Orthorhombic EuInO2Cl from first principles

The starting structure is that of BaBiO2Cl (Cmcm), with Ba replaced by Eu, and Bi replaced by In.

VASP relaxed the atoms and the lattice in PBE+U, with PBE PAW potentials (O, Cl, In_d, Eu), a 520 eV cutoff, Gaussian smearing of 0.05 eV, U = 6 eV on Eu f and 5×5×4 k-points along the computed cell's own vectors. The spins are collinear and spin–orbit coupling is left out, so no moment has an orbital part. An atom's moment is the part within a sphere round it, so the atoms' moments needn't add up to the cell's. In a test, a search of spin orders like the one below ended with antiparallel spins for three in four known antiferromagnets, and with parallel ones for seven in eight ferromagnets.

Computing times, on virtual CPUs of a shared server
Method | k-points | Work | Runs | Total CPU time
PBE+U (VASP) | 5×5×4 | 1 cell of 10 atoms, relaxed | 15 | 11 h
A total includes any relaxation, mostly from another method's geometry, and further runs for band edges, spin states, other properties or references, whose cells and meshes can differ.

A machine-learned potential finds that the relaxed structure, once disturbed, distorts and gains about 81 meV per atom or more. The atoms moved far, or the cell changed much in shape, as it relaxed. So its bonds may not be those of the starting structure. The PBE+U formation energy is against the pure elements, each relaxed by the same method. It includes the fitted corrections of Wang et al. (2021) that the Materials Project uses: −0.687 eV for each O and −0.614 eV for each Cl. In a test on known compounds, such values lay typically 0.05 eV per atom from measured enthalpies, and over 0.18 in one case of ten. It doesn't show whether the crystal is stable against other compounds.

The crystal is orthorhombic, Cmcm (No. 63), with a = 6.120 Å, b = 11.752 Å, c = 6.047 Å. These and the sites are of the conventional cell, and the computed one has 10 atoms.

Element | Site | Position | Spin moment in PBE+U (μB)
O | 8e | 0.2436, 0, 0 | −0.02
Cl | 4c | 0, 0.2350, 1/4 | −0.01
In | 4c | 0, 0.0054, 1/4 | 0.00
Eu | 4c | 0, 0.6082, 1/4 | 6.74

Net spin moment of the 10-atom cell: PBE+U gives 14.00 μB
Formation energy: PBE+U gives −2.331 eV/atom
Volume: PBE+U gives 21.75 Å³ per atom

In PBE+U the state given has parallel spins, and a gap at the computed k-points. Its spins started with sizes of 7 μB on Eu. The crystal was first relaxed from a start with parallel spins, and two other patterns of signs were then tried at that geometry. The first state is the one given. The nearest other had antiparallel spins that cancel, and lay within 1 meV per atom of Eu of it, above or below. So small a difference leaves the true order open. The relaxation kept the symmetry of the atoms and their starting spins. Any distortions of under 0.02 Å were then averaged out.